Relaxed structures: HfSn3O8

In HfSn3O8, every Hf atom was replaced by Ti or Ge. Each began in the structure of HfSn3O8, and the atoms and the lattice relaxed within its symmetry.

HfSn3O8 (Pmmm), unstable to distortion according to a learned potential, relaxed in PBEsol (GPAW):
{"group": "Pmmm", "cell": {"a": 3.546, "b": 5.07, "c": 7.251}, "sites": [["Hf", "1h", 0.5, 0.5, 0.5], ["O", "2m", 0, 0.2493, 0], ["O", "2n", 0, 0.2493, 0.5], ["O", "4v", 0.5, 0.2513, 0.2503], ["Sn", "1f", 0.5, 0.5, 0], ["Sn", "2q", 0, 0, 0.2495]]}

TiSn3O8 (Pmmm), unstable to distortion according to a learned potential, relaxed in PBEsol (GPAW):
{"group": "Pmmm", "cell": {"a": 3.502, "b": 5.009, "c": 7.151}, "sites": [["O", "2m", 0, 0.2475, 0], ["O", "2n", 0, 0.2603, 0.5], ["O", "4v", 0.5, 0.2547, 0.2576], ["Sn", "1f", 0.5, 0.5, 0], ["Sn", "2q", 0, 0, 0.2553], ["Ti", "1h", 0.5, 0.5, 0.5]]}

GeSn3O8 (Pmmm), unstable to distortion according to a learned potential, relaxed in PBEsol (GPAW):
{"group": "Pmmm", "cell": {"a": 3.717, "b": 5.012, "c": 6.762}, "sites": [["Ge", "1h", 0.5, 0.5, 0.5], ["O", "2m", 0, 0.251, 0], ["O", "2n", 0, 0.2637, 0.5], ["O", "4v", 0.5, 0.2535, 0.2619], ["Sn", "1f", 0.5, 0.5, 0], ["Sn", "2q", 0, 0, 0.2568]]}

TiSn3O8 (Pmmm), held on the lattice of HfSn3O8, relaxed in PBEsol (GPAW):
{"group": "Pmmm", "cell": {"a": 3.546, "b": 5.07, "c": 7.25}, "sites": [["O", "2m", 0, 0.2479, 0], ["O", "2n", 0, 0.2604, 0.5], ["O", "4v", 0.5, 0.2544, 0.2579], ["Sn", "1f", 0.5, 0.5, 0], ["Sn", "2q", 0, 0, 0.2556], ["Ti", "1h", 0.5, 0.5, 0.5]]}
